Relaxed structures: Ta2NbW8

Hydrostatic pressure was applied to Ta2NbW8. The atoms and the lattice relaxed at each pressure.

Ta2NbW8 (C2/m), at 1.5 GPa, relaxed in r2SCAN (VASP):
{"group": "C2/m", "cell": {"a": 16.31, "b": 3.19, "c": 7.162, "beta": 105.34}, "sites": [["Nb", "2a", 0, 0, 0], ["Ta", "4i", 0.227, 0.5, 0.6403], ["W", "4i", 0.0458, 0.5, 0.7239], ["W", "4i", 0.0895, 0, 0.4531], ["W", "4i", 0.1359, 0.5, 0.1812], ["W", "4i", 0.1809, 0, 0.912]]}

Ta2NbW8 (C2/m), at 1.5 GPa, relaxed in PBEsol (VASP):
{"group": "C2/m", "cell": {"a": 16.221, "b": 3.171, "c": 7.118, "beta": 105.33}, "sites": [["Nb", "2a", 0, 0, 0], ["Ta", "4i", 0.227, 0.5, 0.64], ["W", "4i", 0.0456, 0.5, 0.7242], ["W", "4i", 0.0896, 0, 0.4532], ["W", "4i", 0.1358, 0.5, 0.181], ["W", "4i", 0.181, 0, 0.9116]]}

Ta2NbW8 (C2/m), at 3 GPa, relaxed in r2SCAN (VASP):
{"group": "C2/m", "cell": {"a": 16.282, "b": 3.185, "c": 7.149, "beta": 105.34}, "sites": [["Nb", "2a", 0, 0, 0], ["Ta", "4i", 0.227, 0.5, 0.6403], ["W", "4i", 0.0458, 0.5, 0.7239], ["W", "4i", 0.0895, 0, 0.4531], ["W", "4i", 0.1359, 0.5, 0.1812], ["W", "4i", 0.1809, 0, 0.912]]}

Ta2NbW8 (C2/m), at 3 GPa, relaxed in PBEsol (VASP):
{"group": "C2/m", "cell": {"a": 16.194, "b": 3.166, "c": 7.106, "beta": 105.33}, "sites": [["Nb", "2a", 0, 0, 0], ["Ta", "4i", 0.227, 0.5, 0.6399], ["W", "4i", 0.0456, 0.5, 0.7243], ["W", "4i", 0.0896, 0, 0.4533], ["W", "4i", 0.1358, 0.5, 0.181], ["W", "4i", 0.181, 0, 0.9115]]}

Ta2NbW8 (C2/m), at 6 GPa, relaxed in r2SCAN (VASP):
{"group": "C2/m", "cell": {"a": 16.229, "b": 3.174, "c": 7.125, "beta": 105.34}, "sites": [["Nb", "2a", 0, 0, 0], ["Ta", "4i", 0.227, 0.5, 0.6402], ["W", "4i", 0.0457, 0.5, 0.724], ["W", "4i", 0.0895, 0, 0.4532], ["W", "4i", 0.1359, 0.5, 0.1811], ["W", "4i", 0.1809, 0, 0.9119]]}

Ta2NbW8 (C2/m), at 6 GPa, relaxed in PBEsol (VASP):
{"group": "C2/m", "cell": {"a": 16.142, "b": 3.156, "c": 7.083, "beta": 105.32}, "sites": [["Nb", "2a", 0, 0, 0], ["Ta", "4i", 0.2271, 0.5, 0.6398], ["W", "4i", 0.0456, 0.5, 0.7244], ["W", "4i", 0.0896, 0, 0.4533], ["W", "4i", 0.1358, 0.5, 0.181], ["W", "4i", 0.181, 0, 0.9114]]}
